Monoclinic Na6I5Br from first principles

Na6I5Br was built from Na6Cl5Br (C2/m; itself made from NaCl by substitution) by replacing Cl by I.

The geometry is from PBEsol (our DFT code, 420 eV cutoff) under symmetry constraints. Single-point runs followed with the hybrid HSE06@PBE (GPAW). Values from the machine-learned potential SevenNet-0 follow a separate relaxation.

Computing times, on virtual CPUs of a shared Intel Xeon (Granite Rapids) server
Method | k-points | One run
PBEsol (our DFT code) | 6×6×2 | 2.6 min on 1 CPU
r2SCAN (VASP) | 6×6×2 | not given
HSE06@PBE (GPAW) | 4×4×1 | not given
SevenNet-0 | n/a | under 1 s on 1 CPU
One run is the wall time to compute the 12-atom cell from scratch, at fixed geometry with those k-points, plus any analysis of its bands, orbitals and charges, which differs between methods.

Spin-orbit coupling is left out of the properties listed below, though the crystal holds I. The formation energy's elemental references include the Br2 molecule and the I2 molecule.

The crystal is monoclinic (C2/m). Its primitive cell in fractional coordinates:
a, b, c = 7.75, 7.75, 12.661 Å; α, β, γ = 114.06°, 114.06°, 33.55°
Na 0.6663 0.6663 0.5839
Na 0.996 0.996 0.2402
Na 0.6541 0.6541 0.0764
Na 0.3459 0.3459 0.9236
Na 0.004 0.004 0.7598
Na 0.3337 0.3337 0.4161
I 0.664 0.664 0.3302
I 0.671 0.671 0.8372
I 0.336 0.336 0.6698
I 0 0 0.5
I 0.329 0.329 0.1628
Br 0 0 0

Property | PBEsol | HSE06@PBE | SevenNet-0
Band gap (eV) | 3.50 | 4.54 | n/a
Formation energy (eV/atom) | −1.458 | n/a | −1.435
Volume per atom (Å³) | 31.69 | n/a | 33.33
Mean static permittivity | 7.5 | n/a | n/a
Bulk modulus (GPa) | 18 | n/a | 16

In PBEsol the gap is direct; the valence edge is mainly I p. Local-orbital RPBE in the program SIESTA disagrees on the volume per atom, giving 36.07 Å³.

At 0 K, PBEsol finds no imaginary vibration at the zone centre.